Relaxed structures: ScGaN2

In ScGaN2, every Sc atom was replaced by Al or In. Each began in the structure of ScGaN2, and the atoms and the lattice relaxed within its symmetry.

AlGaN2 (R-3m), held on the lattice of ScGaN2, relaxed in PBEsol (VASP):
{"group": "R-3m", "cell": {"a": 3.109, "c": 14.773}, "sites": [["Al", "3b", 0, 0, 0.5], ["Ga", "3a", 0, 0, 0], ["N", "6c", 0, 0, 0.2465]]}

AlGaN2 (R-3m), held on the lattice of ScGaN2, relaxed in LDA (Quantum ESPRESSO):
{"group": "R-3m", "cell": {"a": 3.081, "c": 14.619}, "sites": [["Al", "3b", 0, 0, 0.5], ["Ga", "3a", 0, 0, 0], ["N", "6c", 0, 0, 0.2466]]}
